Relaxed structures: Sc4Te2Se

Biaxial strain was applied to Sc4Te2Se in the (0001) plane. Positive strain is tensile. Indices refer to the conventional cell of the ordered crystal (R-3m). The atoms and the rest of the lattice relaxed, so that the only stress is the imposed one.

Sc4Te2Se (R-3m), -1% biaxial strain in the (0001) plane, relaxed in PBEsol (VASP):
{"group": "R-3m", "cell": {"a": 3.786, "c": 39.355}, "sites": [["Sc", "6c", 0, 0, 0.1363], ["Sc", "6c", 0, 0, 0.2943], ["Se", "3a", 0, 0, 0], ["Te", "6c", 0, 0, 0.4203]]}

Sc4Te2Se (R-3m), -2% biaxial strain in the (0001) plane, relaxed in PBEsol (VASP):
{"group": "R-3m", "cell": {"a": 3.747, "c": 39.713}, "sites": [["Sc", "6c", 0, 0, 0.1365], ["Sc", "6c", 0, 0, 0.2942], ["Se", "3a", 0, 0, 0], ["Te", "6c", 0, 0, 0.4203]]}

Sc4Te2Se (R-3m), -3% biaxial strain in the (0001) plane, relaxed in PBEsol (VASP):
{"group": "R-3m", "cell": {"a": 3.709, "c": 40.065}, "sites": [["Sc", "6c", 0, 0, 0.1368], ["Sc", "6c", 0, 0, 0.2941], ["Se", "3a", 0, 0, 0], ["Te", "6c", 0, 0, 0.4204]]}

Sc4Te2Se (R-3m), -3% biaxial strain in the (0001) plane, other dimensions held, relaxed in PBEsol (VASP):
{"group": "R-3m", "cell": {"a": 3.709, "c": 38.987}, "sites": [["Sc", "6c", 0, 0, 0.1368], ["Sc", "6c", 0, 0, 0.294], ["Se", "3a", 0, 0, 0], ["Te", "6c", 0, 0, 0.4208]]}
